Pb4Cd2TeSSe4 (C2)

This crystal was derived from Pb2CdSSe2 (Imm2; itself made from PbSe by substitution) by replacing 50% of the S by Te in an ordered pattern.

VASP relaxed the cell in HSE06, with PBE PAW potentials (S, Se, Cd, Te_GW, Pb_d), a 450 eV cutoff, Gaussian smearing of 0.02 eV, 25% exact exchange screened at 0.2 1/Å, and energies, forces and stresses corrected to twice the k-points along each axis by r2SCAN's change. A copy was also relaxed with r2SCAN (VASP).

Computing times, on virtual CPUs of a shared Intel Xeon server
Method | k-points | One run
HSE06 (VASP) | 2×2×2 | not given
r2SCAN (VASP) | 5×5×4 | not given
GLLB-SC (GPAW) | 5×5×4 | 4.6 min on 4 CPUs
MS-PBEl (VASP) | 5×5×4 | not given
Hartree-Fock (VASP) | 3×3×2 | not given
One run is the wall time to compute the 12-atom cell from scratch, at fixed geometry with those k-points, plus any analysis of its bands, orbitals and charges, which differs between methods. Semilocal runs correct the energies, forces and stresses of HSE06 (VASP) for a coarse k-mesh, and a single run's time leaves them out.

Spin-orbit coupling is left out of the properties listed below, though the crystal holds Pb and Te. The formation energy's elemental references include the S8 molecule. The HSE06 k-mesh is coarse, which can put its gap about 0.05 eV off.

Property | Method and value
Band gap (eV) | HSE06 gives 0.78, r2SCAN gives 0.57
Formation energy (eV/atom) | HSE06 gives −0.550, r2SCAN gives −0.614
Volume per atom (Å³) | HSE06 gives 27.77, r2SCAN gives 27.84
Harmonic-mean electron mass (m_e) | r2SCAN gives 0.183

In HSE06 the gap is indirect; the conduction edge is mainly Pb p and Cd s. Hartree-Fock typically makes a semiconductor's gap 5.9 eV too wide. Hartree-Fock in the program VASP disagrees on the band gap, giving 5.41 eV. PBEsol in the program VASP disagrees on the band gap, giving 0.12 eV.

At 0 K, the machine-learned potential PET-OMAD-S finds it unstable, with imaginary vibration at the zone centre (down to 36i cm⁻¹).

The crystal is monoclinic (C2). Its primitive cell in fractional coordinates:
a, b, c = 7.406, 7.406, 7.453 Å; α, β, γ = 100.25°, 79.75°, 60.6°
Te 0.0595 0.5595 0.75
S 0.5687 0.0687 0.25
Se 0.756 0.256 0.75
Se 0.2681 0.7681 0.25
Se 0.4153 0.9153 0.75
Se 0.9148 0.4148 0.25
Cd 0.1861 0.1521 0.4801
Cd 0.6521 0.6861 0.0199
Pb 0.9967 0.0125 0.9996
Pb 0.5125 0.4967 0.5004
Pb 0.3516 0.3186 0.0074
Pb 0.8186 0.8516 0.4926